Monoclinic Ni3Ag6In2 from first principles

This crystal was modelled from Au3Ag6In2 (C2/m) by replacing Au by Ni.

How was it computed?
The geometry is from r2SCAN (our DFT code, 500 eV cutoff) under symmetry constraints. Values from the hybrid HSE06 (our DFT code) and PBEsol (our DFT code) follow a separate relaxation.

Computing times, on virtual CPUs of a shared AMD EPYC server
Method | k-points | One run
r2SCAN (our DFT code) | 8×8×3 | 1.8 min on 1 CPU
PBEsol (our DFT code) | 8×8×3 | 73 s on 1 CPU
MS1 (VASP) | 8×8×3 | not given
r2SCAN+rVV10 (our DFT code) | 8×8×3 | 56 s on 1 CPU
HSE06 (our DFT code) | 8×8×3 | 72 s on 8 CPUs
HSE12s+SOC (our DFT code) | 8×8×3 | 7.1 min on 16 CPUs
One run is the wall time to compute the 11-atom cell from scratch, at fixed geometry with those k-points, plus any analysis of its bands, orbitals and charges, which differs between methods.

The properties listed below are for a state with no moment on Ni. HSE06 tends to make a metal's bands too wide and its moments too large, so a GGA is often nearer to measurement. The density of states is a broadened average over interpolated bands, and can be 20% or more from the value at the Fermi level itself.

What does the calculation predict?
Formation energy (eV/atom): r2SCAN gives 0.115, HSE06 gives 0.096, PBEsol gives 0.072
Volume per atom (Å³): r2SCAN gives 15.91, HSE06 gives 16.13, PBEsol gives 15.51
Bulk modulus (GPa): r2SCAN gives 121, PBEsol gives 132
Density of states within 0.4 eV of E_F (states/eV per atom): r2SCAN gives 0.51, HSE06 gives 0.34, PBEsol gives 0.54
Shear modulus (GPa): r2SCAN gives 30, PBEsol gives 34

It has no band gap in r2SCAN. It has none in HSE06 or HSE12s+SOC either.

What is known of its stability?
At 0 K, PBEsol finds no imaginary vibration at the zone centre. In r2SCAN it is unstable against its elements.

Where are the atoms?
The crystal is monoclinic (C2/m). Its primitive cell in POSCAR format:
Ni3Ag6In2
1.0
4.3685 -2.0283 -0.0159
4.3685 2.0283 -0.0159
-2.9481 0 9.8844
Ag In Ni
6 2 3
Direct
0.27 0.27 0.9097
0.73 0.73 0.0903
0.3689 0.3689 0.5444
0.6311 0.6311 0.4556
0.4561 0.4561 0.1778
0.5439 0.5439 0.8222
0.1848 0.1848 0.2747
0.8152 0.8152 0.7253
0 0 0
0.0867 0.0867 0.6312
0.9133 0.9133 0.3688